Computed properties of V4Fe3Co3Al2 (I4/mmm)

This crystal was modelled from V2Fe3Al (P4/mmm) by replacing 50% of the Fe by Co in an ordered pattern.

How was it computed?
Structure relaxed by PBEsol in our DFT code. Relaxed separately: the machine-learned potential MACE-MPA-0 and optPBE-vdW (VASP).

Computing times, on virtual CPUs of a shared AMD EPYC server
Method | k-points | One run
PBEsol (our DFT code) | 8×8×8 | 1.7 min on 1 CPU
optPBE-vdW (VASP) | 8×8×8 | not given
r2SCAN (our DFT code) | 8×8×8 | 3.5 min on 1 CPU
MACE-MPA-0 | n/a | under 1 s on 1 CPU
One run is the wall time to compute the 12-atom cell from scratch, at fixed geometry with those k-points, plus any analysis of its bands, orbitals and charges, which differs between methods.

optPBE-vdW is a nonlocal van der Waals functional whose exchange was fitted to molecular dimers. Bulk V4Fe3Co3Al2 was computed with parallel spins. At its relaxed geometry under PBEsol, the lower of two antiparallel starts ends within 15 meV per magnetic atom, so the true order is left open.

Where are the atoms?
{"space_group": "I4/mmm (No. 139)", "abc_angstrom": [3.999, 3.999, 17.172], "angles": [90, 90, 90], "sites": [["Al", "4d", 0, 0.5, 0.25], ["V", "8g", 0, 0.5, 0.0842], ["Fe", "2a", 0, 0, 0], ["Co", "2b", 0, 0, 0.5], ["Co", "4e", 0, 0, 0.167], ["Fe", "4e", 0, 0, 0.3394]]}

What is known of its stability?
At 0 K, PBEsol finds no imaginary vibration at the zone centre, though MACE-MPA-0 finds a vibration that is very soft or unstable. Its PBEsol energy of mixing from V2Fe3Al and V2Co3Al in the P4/mmm structure is +4 meV/atom.

What does the calculation predict?
Method | Formation energy (eV/atom) | Spin moment per atom (μB) | Volume per atom (Å³) | Bulk modulus (GPa)
PBEsol | −0.313 | 0.34 | 11.44 | 218
MACE-MPA-0 | −0.261 | n/a | 11.80 | 173
optPBE-vdW | −0.303 | 0.36 | 11.90 | n/a

It has no band gap in PBEsol, and the states at the Fermi level are mainly V d, Fe d and Co d. The hybrid HSE06 in our DFT code has no result, as its electronic state failed the program's own checks. The hybrid HISS in our DFT code has no result, as its electronic state failed the program's own checks.